Relaxed structures: Mg2Zn3Te5

In Mg2Zn3Te5, every Mg atom was replaced by Cd or Sn. Each began in the structure of Mg2Zn3Te5, and the atoms and the lattice relaxed within its symmetry.

Mg2Zn3Te5 (I-4m2), relaxed in r2SCAN+D3(BJ) (our DFT code):
{"group": "I-4m2", "cell": {"a": 4.38, "c": 31.327}, "sites": [["Mg", "4e", 0, 0, 0.3987], ["Te", "2c", 0, 0.5, 0.25], ["Te", "4f", 0, 0.5, 0.0477], ["Te", "4f", 0, 0.5, 0.6549], ["Zn", "2a", 0, 0, 0], ["Zn", "4e", 0, 0, 0.2025]]}

Cd2Zn3Te5 (I-4m2), relaxed in r2SCAN+D3(BJ) (our DFT code):
{"group": "I-4m2", "cell": {"a": 4.405, "c": 31.499}, "sites": [["Cd", "4e", 0, 0, 0.3984], ["Te", "2c", 0, 0.5, 0.25], ["Te", "4f", 0, 0.5, 0.0466], ["Te", "4f", 0, 0.5, 0.6565], ["Zn", "2a", 0, 0, 0], ["Zn", "4e", 0, 0, 0.2031]]}

Cd2Zn3Te5 (I-4m2), relaxed in LDA (SIESTA):
{"group": "I-4m2", "cell": {"a": 4.329, "c": 30.925}, "sites": [["Cd", "4e", 0, 0, 0.3985], ["Te", "2c", 0, 0.5, 0.25], ["Te", "4f", 0, 0.5, 0.0467], ["Te", "4f", 0, 0.5, 0.6563], ["Zn", "2a", 0, 0, 0], ["Zn", "4e", 0, 0, 0.2028]]}

Sn2Zn3Te5 (I-4m2), unstable to distortion according to a learned potential, relaxed in PBEsol (our DFT code):
{"group": "I-4m2", "cell": {"a": 4.399, "c": 34.718}, "sites": [["Sn", "4e", 0, 0, 0.3962], ["Te", "2c", 0, 0.5, 0.25], ["Te", "4f", 0, 0.5, 0.0423], ["Te", "4f", 0, 0.5, 0.6653], ["Zn", "2a", 0, 0, 0], ["Zn", "4e", 0, 0, 0.2077]]}

Sn2Zn3Te5 (I-4m2), unstable to distortion according to a learned potential, relaxed in r2SCAN+D3(BJ) (our DFT code):
{"group": "I-4m2", "cell": {"a": 4.403, "c": 35.062}, "sites": [["Sn", "4e", 0, 0, 0.396], ["Te", "2c", 0, 0.5, 0.25], ["Te", "4f", 0, 0.5, 0.0422], ["Te", "4f", 0, 0.5, 0.6657], ["Zn", "2a", 0, 0, 0], ["Zn", "4e", 0, 0, 0.2078]]}

Sn2Zn3Te5 (I-4m2), unstable to distortion according to a learned potential, relaxed in LDA (SIESTA):
{"group": "I-4m2", "cell": {"a": 4.346, "c": 34.375}, "sites": [["Sn", "4e", 0, 0, 0.396], ["Te", "2c", 0, 0.5, 0.25], ["Te", "4f", 0, 0.5, 0.0421], ["Te", "4f", 0, 0.5, 0.6659], ["Zn", "2a", 0, 0, 0], ["Zn", "4e", 0, 0, 0.2076]]}

Cd2Zn3Te5 (I-4m2), held on the lattice of Mg2Zn3Te5, relaxed in r2SCAN (our DFT code):
{"group": "I-4m2", "cell": {"a": 4.408, "c": 31.503}, "sites": [["Cd", "4e", 0, 0, 0.1016], ["Te", "2d", 0, 0.5, 0.75], ["Te", "4f", 0, 0.5, 0.1565], ["Te", "4f", 0, 0.5, 0.5466], ["Zn", "2b", 0, 0, 0.5], ["Zn", "4e", 0, 0, 0.2969]]}

Cd2Zn3Te5 (I-4m2), held on the lattice of Mg2Zn3Te5, relaxed in PBEsol (our DFT code):
{"group": "I-4m2", "cell": {"a": 4.375, "c": 31.364}, "sites": [["Cd", "4e", 0, 0, 0.3985], ["Te", "2c", 0, 0.5, 0.25], ["Te", "4f", 0, 0.5, 0.0467], ["Te", "4f", 0, 0.5, 0.6563], ["Zn", "2a", 0, 0, 0], ["Zn", "4e", 0, 0, 0.203]]}

Cd2Zn3Te5 (I-4m2), held on the lattice of Mg2Zn3Te5, relaxed in r2SCAN+D3(BJ) (our DFT code):
{"group": "I-4m2", "cell": {"a": 4.38, "c": 31.327}, "sites": [["Cd", "4e", 0, 0, 0.1016], ["Te", "2d", 0, 0.5, 0.75], ["Te", "4f", 0, 0.5, 0.1566], ["Te", "4f", 0, 0.5, 0.5466], ["Zn", "2b", 0, 0, 0.5], ["Zn", "4e", 0, 0, 0.2969]]}

Cd2Zn3Te5 (I-4m2), held on the lattice of Mg2Zn3Te5, relaxed in LDA (SIESTA):
{"group": "I-4m2", "cell": {"a": 4.333, "c": 30.841}, "sites": [["Cd", "4e", 0, 0, 0.3985], ["Te", "2c", 0, 0.5, 0.25], ["Te", "4f", 0, 0.5, 0.0467], ["Te", "4f", 0, 0.5, 0.6563], ["Zn", "2a", 0, 0, 0], ["Zn", "4e", 0, 0, 0.2028]]}
